Crystal record: Zr3As2O3 (Cmcm)

Zr3As2O3 was built from Zr3N2O3 (Cmcm) by replacing N by As.

Our DFT code relaxed the cell in r2SCAN, with our DFT code's soft PAW datasets, plane waves to 500 eV, Gaussian smearing of 0.02 eV. That geometry also served for the hybrid HSE06 (our DFT code). A copy was also relaxed with PBEsol (our DFT code).

Computing times, on virtual CPUs of a shared AMD EPYC server
Method | k-points | One run
r2SCAN (our DFT code) | 6×6×2 | 68 s on 1 CPU
r2SCAN (GPAW) | 6×6×2 | not given
PBEsol (our DFT code) | 6×6×2 | 45 s on 1 CPU
r2SCAN+D3(BJ)-ATM (our DFT code) | 6×6×2 | 78 s on 2 CPUs
B3PW91 (VASP) | 3×3×1 | not given
HSE06 (our DFT code) | 5×5×2 | 2.1 min on 4 CPUs
One run is the wall time to compute the 16-atom cell from scratch, at fixed geometry with those k-points, plus any analysis of its bands, orbitals and charges, which differs between methods. Semilocal runs correct the energies, forces and stresses of HSE06 (our DFT code) for a coarse k-mesh, and a single run's time leaves them out.

The cell's proportions changed by 32% as it relaxed. A machine-learned potential finds that this structure, once disturbed, distorts and gains at least 121 meV per atom. The HSE06 k-mesh is coarse, which can put its gap about 0.1 eV off.

The crystal is orthorhombic (Cmcm). Its primitive cell in POSCAR format:
Zr3As2O3
1.0
2.637 -5.2946 0
2.637 5.2946 0
0 0 10.6263
As O Zr
4 6 6
Direct
0.6395 0.3604 0.0656
0.3604 0.6395 0.9344
0.3604 0.6395 0.5656
0.6395 0.3604 0.4344
0.236 0.764 0.25
0.764 0.236 0.75
0.9495 0.0505 0.1156
0.0505 0.9495 0.8844
0.0505 0.9495 0.6156
0.9495 0.0505 0.3844
0.8149 0.1851 0.25
0.1851 0.8149 0.75
0.856 0.144 0.5736
0.144 0.856 0.4264
0.144 0.856 0.0736
0.856 0.144 0.9264

Band gap (eV): r2SCAN gives 0.47, HSE06 gives 0.76, PBEsol gives 0.00
Formation energy (eV/atom): r2SCAN gives −2.216, PBEsol gives −2.017
Volume per atom (Å³): r2SCAN gives 18.55, PBEsol gives 17.78
Harmonic-mean electron mass (m_e): r2SCAN gives 0.846, HSE06 gives 0.818

In r2SCAN the gap is indirect; the valence edge is mainly As p; the conduction edge is mainly Zr d. The hybrid B3PW91 in the program VASP disagrees on the band gap, giving 1.12 eV.

At 0 K, PBEsol finds it unstable, with imaginary vibration at the zone centre (down to 244i cm⁻¹).